Relaxed structures: Cu3AsSe3S

Hydrostatic pressure was applied to Cu3AsSe3S. The atoms and the lattice relaxed at each pressure.

Cu3AsSe3S (R3m), relaxed in LDA (VASP):
{"group": "R3m", "cell": {"a": 7.658, "c": 9.299}, "sites": [["As", "3a", 0, 0, 0.0036], ["Cu", "9b", 0.0163, 0.5081, 0.997], ["S", "3a", 0, 0, 0.2577], ["Se", "9b", 0.0165, 0.5083, 0.2492]]}

Cu3AsSe3S (R3m), relaxed in HSE12s (our DFT code):
{"group": "R3m", "cell": {"a": 7.826, "c": 9.453}, "sites": [["As", "3a", 0, 0, 0.002], ["Cu", "9b", 0.0172, 0.5086, 0.9971], ["S", "3a", 0, 0, 0.239], ["Se", "9b", 0.1678, 0.3355, 0.5892]]}

Cu3AsSe3S (R3m), at 1 GPa, relaxed in r2SCAN (our DFT code):
{"group": "R3m", "cell": {"a": 7.745, "c": 9.388}, "sites": [["As", "3a", 0, 0, 0.003], ["Cu", "9b", 0.0167, 0.5084, 0.9971], ["S", "3a", 0, 0, 0.2537], ["Se", "9b", 0.0127, 0.5064, 0.2507]]}

Cu3AsSe3S (R3m), at 1 GPa, relaxed in PBEsol (our DFT code):
{"group": "R3m", "cell": {"a": 7.692, "c": 9.331}, "sites": [["As", "3a", 0, 0, 0.0034], ["Cu", "9b", 0.0167, 0.5083, 0.997], ["S", "3a", 0, 0, 0.2567], ["Se", "9b", 0.0159, 0.508, 0.2496]]}

Cu3AsSe3S (R3m), at 1 GPa, relaxed in LDA (VASP):
{"group": "R3m", "cell": {"a": 7.631, "c": 9.257}, "sites": [["As", "3a", 0, 0, 0.0031], ["Cu", "9b", 0.0166, 0.5083, 0.9971], ["S", "3a", 0, 0, 0.257], ["Se", "9b", 0.0169, 0.5085, 0.2495]]}

Cu3AsSe3S (R3m), at 1 GPa, relaxed in HSE06 (our DFT code):
{"group": "R3m", "cell": {"a": 7.773, "c": 9.384}, "sites": [["As", "3a", 0, 0, 0.0016], ["Cu", "9b", 0.0178, 0.5089, 0.9972], ["S", "3a", 0, 0, 0.2429], ["Se", "9b", 0.0032, 0.5016, 0.2546]]}

Cu3AsSe3S (R3m), at 1 GPa, relaxed in HSE12s (our DFT code):
{"group": "R3m", "cell": {"a": 7.786, "c": 9.403}, "sites": [["As", "3a", 0, 0, 0.0019], ["Cu", "9b", 0.0174, 0.5087, 0.9972], ["S", "3a", 0, 0, 0.2392], ["Se", "9b", 0.1673, 0.3346, 0.5891]]}

Cu3AsSe3S (R3m), at 2 GPa, relaxed in r2SCAN (our DFT code):
{"group": "R3m", "cell": {"a": 7.715, "c": 9.339}, "sites": [["As", "3a", 0, 0, 0.0025], ["Cu", "9b", 0.0171, 0.5086, 0.9972], ["S", "3a", 0, 0, 0.253], ["Se", "9b", 0.0132, 0.5066, 0.251]]}

Cu3AsSe3S (R3m), at 2 GPa, relaxed in PBEsol (our DFT code):
{"group": "R3m", "cell": {"a": 7.664, "c": 9.284}, "sites": [["As", "3a", 0, 0, 0.0027], ["Cu", "9b", 0.0171, 0.5086, 0.9971], ["S", "3a", 0, 0, 0.2558], ["Se", "9b", 0.0164, 0.5082, 0.25]]}

Cu3AsSe3S (R3m), at 2 GPa, relaxed in LDA (VASP):
{"group": "R3m", "cell": {"a": 7.606, "c": 9.214}, "sites": [["As", "3a", 0, 0, 0.0024], ["Cu", "9b", 0.017, 0.5085, 0.9972], ["S", "3a", 0, 0, 0.2563], ["Se", "9b", 0.0174, 0.5087, 0.2499]]}

Cu3AsSe3S (R3m), at 2 GPa, relaxed in HSE06 (our DFT code):
{"group": "R3m", "cell": {"a": 7.739, "c": 9.34}, "sites": [["As", "3a", 0, 0, 0.0012], ["Cu", "9b", 0.0181, 0.5091, 0.9973], ["S", "3a", 0, 0, 0.2429], ["Se", "9b", 0.004, 0.502, 0.2546]]}

Cu3AsSe3S (R3m), at 2 GPa, relaxed in HSE12s (our DFT code):
{"group": "R3m", "cell": {"a": 7.75, "c": 9.359}, "sites": [["As", "3a", 0, 0, 0.0012], ["Cu", "9b", 0.0179, 0.5089, 0.9974], ["S", "3a", 0, 0, 0.2395], ["Se", "9b", 0.1668, 0.3336, 0.589]]}

Cu3AsSe3S (R3m), at 4 GPa, relaxed in r2SCAN (our DFT code):
{"group": "R3m", "cell": {"a": 7.662, "c": 9.245}, "sites": [["As", "3a", 0, 0, 0.001], ["Cu", "9b", 0.0181, 0.5091, 0.9974], ["S", "3a", 0, 0, 0.2513], ["Se", "9b", 0.0144, 0.5072, 0.2518]]}

Cu3AsSe3S (R3m), at 4 GPa, relaxed in PBEsol (our DFT code):
{"group": "R3m", "cell": {"a": 7.616, "c": 9.186}, "sites": [["As", "3a", 0, 0, 0.0004], ["Cu", "9b", 0.0186, 0.5093, 0.9976], ["S", "3a", 0, 0, 0.2533], ["Se", "9b", 0.0183, 0.5092, 0.2512]]}

Cu3AsSe3S (R3m), at 4 GPa, relaxed in LDA (VASP):
{"group": "R3m", "cell": {"a": 7.562, "c": 9.125}, "sites": [["As", "3a", 0, 0, 0.0006], ["Cu", "9b", 0.0181, 0.5091, 0.9976], ["S", "3a", 0, 0, 0.2541], ["Se", "9b", 0.0189, 0.5095, 0.2508]]}

Cu3AsSe3S (R3m), at 4 GPa, relaxed in HSE06 (our DFT code):
{"group": "R3m", "cell": {"a": 7.677, "c": 9.258}, "sites": [["As", "3a", 0, 0, 0.0002], ["Cu", "9b", 0.0188, 0.5094, 0.9976], ["S", "3a", 0, 0, 0.2427], ["Se", "9b", 0.0055, 0.5028, 0.2547]]}

Cu3AsSe3S (R3m), at 4 GPa, relaxed in HSE12s (our DFT code):
{"group": "R3m", "cell": {"a": 7.685, "c": 9.276}, "sites": [["As", "3a", 0, 0, 0.0003], ["Cu", "9b", 0.0186, 0.5093, 0.9977], ["S", "3a", 0, 0, 0.2397], ["Se", "9b", 0.0015, 0.5008, 0.2556]]}
